Crystal record: SnCO4 (Cc)

This crystal was built from SiCO4 (Cc; itself made from SiO2 by substitution) by replacing Si by Sn.

Method
VASP relaxed the cell in PBEsol, with PBE PAW potentials (C, O, Sn_d), a 520 eV cutoff, Gaussian smearing of 0.02 eV. That geometry also served for the hybrid PBE0@PBE (GPAW). A copy was also relaxed with the machine-learned potential SevenNet-l3i5.

Computing times, on virtual CPUs of a shared server
Method | k-points | One run
PBEsol (VASP) | 7×7×4 | not given
LAK (VASP) | 7×7×4 | not given
PBE0@PBE (GPAW) | 4×4×2 | 3.3 min on 8 CPUs
SevenNet-l3i5 | n/a | under 1 s on 1 CPU
One run is the wall time to compute the 12-atom cell from scratch, at fixed geometry with those k-points, plus any analysis of its bands, orbitals and charges, which differs between methods.

The formation energy's elemental references include diamond-cubic C.

Structure
data_SnCO4
_symmetry_space_group_name_H-M 'Cc'
_symmetry_Int_Tables_number 9
_cell_length_a 7.97
_cell_length_b 4.921
_cell_length_c 7.729
_cell_angle_alpha 90
_cell_angle_beta 108.26
_cell_angle_gamma 90
loop_
_atom_site_label
_atom_site_fract_x
_atom_site_fract_y
_atom_site_fract_z
C1 0.1878 0.126 0.807
O1 0.1592 0.7366 0.1431
O2 0.3341 0.0467 0.3469
O3 0.043 0.0298 0.2998
O4 0.232 0.6582 0.4382
Sn1 0.2939 0.3942 0.2151

Sn has 5 O at 1.97 to 2.33 Å; C has 4 O at 1.37 to 1.43 Å.

Stability
At 0 K, SevenNet-l3i5 finds no imaginary vibration in a supercell of 48 atoms.

Properties
Band gap (eV): PBEsol gives 2.24, PBE0@PBE gives 4.83
Formation energy (eV/atom): PBEsol gives −1.260, SevenNet-l3i5 gives −1.165
Volume per atom (Å³): PBEsol gives 11.99, SevenNet-l3i5 gives 12.77
Bulk modulus (GPa): SevenNet-l3i5 gives 41
Harmonic-mean electron mass (m_e): PBEsol gives 0.549

In PBEsol the gap is indirect; the valence edge is mainly O p; the conduction edge is mainly O p and Sn s. Local-orbital RPBE in the program SIESTA disagrees on the harmonic-mean electron mass, giving 0.693 m_e.